Relaxed structures from a DFT study of Mg on Zr's site in ZrO2 (P21/c)

They can include metastable forms and reference structures, such as a clean host or a free molecule. Learned potentials proposed many of the starting structures, and made any amorphous part.

A periodic cell (MgO48Zr23, charge +2), relaxed in DD-RSH-CAM:
72
Lattice="6.0144 -5.2253 -5.2696 6.0144 5.2253 -5.2696 3.4302 0 10.5104" pbc="T T T"
O 8.498 0.848 -7.093
Zr 10.192 -0.286 -6.796
Zr 7.32 2.405 -6.364
O 9.001 -1.885 -5.916
O 10.811 1.258 -5.327
O 11.404 -1.251 -5.172
O 6.152 3.882 -5.196
O 6.293 -1.307 -5.147
O 8.019 1.809 -4.401
Zr 4.754 -2.454 -4.163
Zr 9.948 -2.334 -4.107
Zr 9.684 2.915 -4.133
Zr 6.939 0.185 -3.755
Zr 12.106 0.231 -3.761
O 8.78 -0.713 -3.528
O 8.029 -3.281 -3.39
O 5.375 1.295 -2.771
O 10.533 1.362 -2.727
O 5.372 -3.968 -2.623
O 5.759 -1.366 -2.535
O 11.017 -1.322 -2.542
O 5.724 3.818 -2.503
O 8.118 -3.419 -2.006
O 12.92 0.975 -1.954
O 7.667 0.785 -1.778
O 2.495 0.896 -1.816
Zr 4.197 -0.18 -1.566
Zr 9.49 -0.085 -1.648
Zr 14.568 -0.243 -1.534
O 8.251 -2.17 -1.308
Zr 6.137 -2.817 -1.076
Zr 6.491 2.394 -1.141
O 3.027 -1.715 -0.761
O 8.19 3.589 -0.814
O 4.919 1.292 -0.127
O 10.148 1.297 -0.15
O 10.33 -1.275 0.041
O 5.333 -1.268 0.091
O 7.268 -3.611 0.533
O 12.508 1.625 0.74
O 7.266 1.741 0.747
Zr 8.961 -2.506 1.053
Zr 8.962 2.85 1.074
Mg 0.738 -0.032 1.491
Zr 6.109 0.239 1.471
Zr 11.202 0.22 1.499
O 7.751 -0.98 1.676
O 12.819 -1.004 1.898
O 2.591 -0.774 1.94
O 7.77 4.314 1.851
O 9.649 -3.884 2.422
O 9.65 1.336 2.452
O 4.592 1.356 2.496
O 10.045 -1.363 2.69
O 10.09 3.883 2.731
O 4.969 -1.344 2.753
O 6.876 0.89 3.355
Zr 3.524 -0.28 3.705
Zr 8.538 -0.208 3.703
Zr 10.699 -2.776 4.014
Zr 5.662 2.374 4.145
Zr 5.708 -2.84 4.172
O 7.395 -1.712 4.482
O 7.253 3.585 4.5
O 9.382 -3.926 5.111
O 4.079 1.236 5.099
O 9.218 1.214 5.095
O 4.549 -1.292 5.362
O 6.397 1.671 6.002
Zr 8.097 2.819 6.351
Zr 5.234 0.173 6.766
O 6.899 -0.943 7.097

A periodic cell (MgO48Zr23, charge +2), relaxed in HSE06:
72
Lattice="6.0144 -5.2253 -5.2696 6.0144 5.2253 -5.2696 3.4302 0 10.5104" pbc="T T T"
O 8.482 0.827 -7.069
Zr 10.198 -0.283 -6.798
Zr 7.316 2.405 -6.36
O 9.009 -1.889 -5.931
O 10.801 1.252 -5.317
O 6.308 -1.3 -5.153
O 11.416 -1.255 -5.178
O 6.172 3.891 -5.203
O 8 1.828 -4.375
Zr 4.759 -2.46 -4.16
Zr 9.948 -2.339 -4.116
Zr 9.687 2.917 -4.127
Zr 6.932 0.183 -3.751
Zr 12.101 0.228 -3.758
O 8.78 -0.706 -3.541
O 7.993 -3.279 -3.427
O 5.363 1.305 -2.757
O 10.522 1.374 -2.723
O 5.354 -3.958 -2.622
O 5.777 -1.362 -2.536
O 11.024 -1.321 -2.548
O 5.745 3.828 -2.509
O 8.11 -3.431 -2.033
O 12.908 0.957 -1.934
O 2.481 0.876 -1.792
O 7.653 0.756 -1.75
Zr 4.203 -0.175 -1.562
Zr 9.484 -0.086 -1.644
Zr 14.578 -0.238 -1.538
O 8.266 -2.195 -1.316
Zr 6.137 -2.814 -1.069
Zr 6.487 2.4 -1.141
O 3.044 -1.74 -0.784
O 8.197 3.583 -0.829
O 4.907 1.295 -0.121
O 10.129 1.292 -0.142
O 10.347 -1.281 0.031
O 5.339 -1.263 0.091
O 7.264 -3.608 0.54
O 12.493 1.638 0.762
O 7.256 1.755 0.766
Zr 8.965 -2.51 1.049
Zr 8.967 2.846 1.072
Mg 0.754 -0.006 1.482
Zr 6.104 0.238 1.473
Zr 11.195 0.213 1.504
O 7.758 -0.972 1.659
O 7.78 4.327 1.834
O 12.83 -0.989 1.882
O 2.605 -0.757 1.922
O 9.632 -3.89 2.435
O 9.633 1.334 2.465
O 4.573 1.359 2.5
O 10.057 -1.367 2.677
O 4.988 -1.339 2.746
O 10.104 3.877 2.717
O 6.857 0.874 3.376
Zr 3.531 -0.278 3.702
Zr 8.54 -0.208 3.697
Zr 10.697 -2.777 4.02
Zr 5.704 -2.837 4.173
Zr 5.657 2.382 4.151
O 7.412 -1.735 4.462
O 7.268 3.571 4.483
O 9.379 -3.93 5.125
O 4.069 1.228 5.107
O 9.198 1.215 5.107
O 4.565 -1.295 5.354
O 6.381 1.698 6.027
Zr 8.11 2.822 6.352
Zr 5.235 0.173 6.768
O 6.916 -0.928 7.079

A periodic cell (MgO48Zr23, charge +2), relaxed in DD-RSH-CAM:
72
Lattice="6.0144 -5.2253 -5.2696 6.0144 5.2253 -5.2696 3.4302 0 10.5104" pbc="T T T"
O 8.525 0.861 -7.123
Zr 10.201 -0.283 -6.806
Zr 7.325 2.388 -6.377
O 9.001 -1.857 -5.892
O 10.845 1.255 -5.347
O 11.412 -1.246 -5.157
O 6.147 3.846 -5.199
O 6.29 -1.322 -5.142
O 8.074 1.727 -4.464
Zr 10.004 -2.315 -4.118
Zr 9.697 2.907 -4.141
Zr 6.934 0.184 -3.753
Zr 12.136 0.258 -3.767
O 8.002 -3.419 -3.441
O 8.68 -0.911 -3.385
O 5.381 1.276 -2.784
O 10.552 1.368 -2.756
O 5.371 -3.97 -2.65
O 5.764 -1.375 -2.535
O 11.018 -1.295 -2.532
O 5.709 3.798 -2.499
O 8.039 -3.613 -2.164
O 12.949 1.014 -1.982
O 7.735 0.919 -1.871
O 2.519 0.913 -1.827
Zr 4.201 -0.2 -1.564
Zr 9.491 -0.082 -1.604
Zr 14.574 -0.248 -1.537
Zr 6.505 2.385 -1.152
Zr 6.188 -2.828 -1.088
O 3.015 -1.708 -0.762
O 8.037 -1.606 -0.827
O 8.173 3.622 -0.793
O 10.153 1.311 -0.16
O 4.934 1.29 -0.142
O 5.333 -1.285 0.095
O 10.415 -1.274 0.064
O 7.325 -3.66 0.483
O 12.515 1.611 0.711
O 7.291 1.704 0.72
Zr 8.974 -2.458 1.059
Zr 8.963 2.853 1.074
Mg 0.685 -0.095 1.487
Zr 6.101 0.236 1.47
Zr 11.22 0.221 1.491
O 7.73 -0.996 1.74
O 12.816 -1.026 1.91
O 2.568 -0.802 1.915
O 7.756 4.282 1.879
O 9.665 -3.891 2.415
O 9.66 1.332 2.446
O 4.59 1.369 2.464
O 10.047 -1.362 2.701
O 10.089 3.881 2.727
O 4.947 -1.323 2.756
O 6.879 0.914 3.338
Zr 3.484 -0.261 3.699
Zr 8.529 -0.21 3.702
Zr 10.706 -2.786 4.012
Zr 5.665 2.385 4.138
Zr 5.707 -2.823 4.152
O 7.377 -1.69 4.497
O 7.248 3.598 4.518
O 9.397 -3.949 5.102
O 9.222 1.203 5.089
O 4.067 1.277 5.065
O 4.533 -1.273 5.36
O 6.406 1.643 5.979
Zr 8.177 -2.456 6.348
Zr 8.085 2.796 6.347
Zr 5.231 0.177 6.761
O 6.889 -0.964 7.11
